Tetragonal WPt4Ag3 from first principles

This crystal was built from WPt4Cu3 (I4/mmm) by replacing Cu by Ag.

Structure relaxed by r2SCAN in our DFT code. Also run on that structure: the hybrid HSE06 (our DFT code). Relaxed separately: PBEsol (our DFT code) and the machine-learned potential PET-OMat-S.

Computing times, on virtual CPUs of a shared AMD EPYC server
Method | k-points | One run
r2SCAN (our DFT code) | 10×10×10 | 2.2 min on 1 CPU
r2SCAN (VASP) | 10×10×10 | not given
PBEsol (our DFT code) | 10×10×10 | 89 s on 1 CPU
r2SCAN (our DFT code, second run) | 10×10×10 | 75 s on 1 CPU
HSE06 (our DFT code) | 8×8×8 | 82 s on 12 CPUs
HSE12s (our DFT code) | 8×8×8 | 79 s on 12 CPUs
PET-OMat-S | n/a | under 1 s on 1 CPU
One run is the wall time to compute the 8-atom cell from scratch, at fixed geometry with those k-points, plus any analysis of its bands, orbitals and charges, which differs between methods.

HSE06 tends to make a metal's bands too wide and its moments too large, so a GGA is often nearer to measurement. The density of states is a broadened average over interpolated bands, and can be 20% or more from the value at the Fermi level itself.

data_WPt4Ag3
_symmetry_space_group_name_H-M 'I4/mmm'
_symmetry_Int_Tables_number 139
_cell_length_a 4.03
_cell_length_b 4.03
_cell_length_c 15.755
_cell_angle_alpha 90
_cell_angle_beta 90
_cell_angle_gamma 90
loop_
_atom_site_label
_atom_site_fract_x
_atom_site_fract_y
_atom_site_fract_z
Ag1 0 0 0.5
Ag2 0 0 0.2529
W1 0 0 0
Pt1 0 0.5 0.1156

Property | r2SCAN | HSE06 | PBEsol | PET-OMat-S
Formation energy (eV/atom) | −0.021 | n/a | −0.019 | −0.021
Volume per atom (Å³) | 15.99 | n/a | 15.61 | 16.31
Bulk modulus (GPa) | n/a | n/a | n/a | 170
Density of states at E_F (states/eV per atom) | 0.47 | 0.34 | 0.57 | n/a
Highest phonon at Γ (cm⁻¹) | n/a | n/a | 204 | 203

It has no band gap in r2SCAN, and the states at the Fermi level are mainly W d and Pt d. It has none in HSE06 or HSE12s either.

At 0 K, PBEsol finds no imaginary vibration at the zone centre.